Ru3NiB4 (Pm)

This crystal was modelled from Fe3NiB4 (Pm; itself made from FeB by substitution) by replacing Fe by Ru.

How was it computed?
The geometry is from PBE (VASP, 520 eV cutoff) under symmetry constraints. Single-point runs followed with LAK (VASP). Values from the machine-learned potential SevenNet-l3i5 follow a separate relaxation.

Computing times, on virtual CPUs of a shared server
Method | k-points | One run
PBE (VASP) | 9×13×7 | 2.9 min on 4 CPUs
LAK (VASP) | 9×13×7 | 4.4 min on 8 CPUs
SevenNet-l3i5 | n/a | under 1 s on 1 CPU
One run is the wall time to compute the 8-atom cell from scratch, at fixed geometry with those k-points, plus any analysis of its bands, orbitals and charges, which differs between methods.

The density of states is a broadened average over interpolated bands, and can be 20% or more from the value at the Fermi level itself. The properties listed below are for a state with no moment on Ni.

Where are the atoms?
The crystal is monoclinic (Pm). Its primitive cell in POSCAR format:
Ru3NiB4
1.0
-0.036 4.1511 0
0 0 3.2719
5.533 0.0259 0
B Ru Ni
4 3 1
Direct
0.8795 0.5 0.0404
0.1097 0 0.9643
0.3946 0 0.4633
0.6236 0.5 0.5341
0.3752 0.5 0.1877
0.6174 0 0.82
0.1173 0.5 0.677
0.8827 0 0.3132

What does the calculation predict?
Formation energy (eV/atom): PBE gives −0.217, SevenNet-l3i5 gives −0.210
Volume per atom (Å³): PBE gives 9.39, SevenNet-l3i5 gives 9.58
Bulk modulus (GPa): SevenNet-l3i5 gives 206
Density of states at E_F (states/eV per atom): PBE gives 0.63, LAK gives 0.56

It has no band gap in PBE, and the states at the Fermi level are mainly Ru d.

What is known of its stability?
At 0 K, SevenNet-l3i5 finds no imaginary vibration in a supercell of 32 atoms.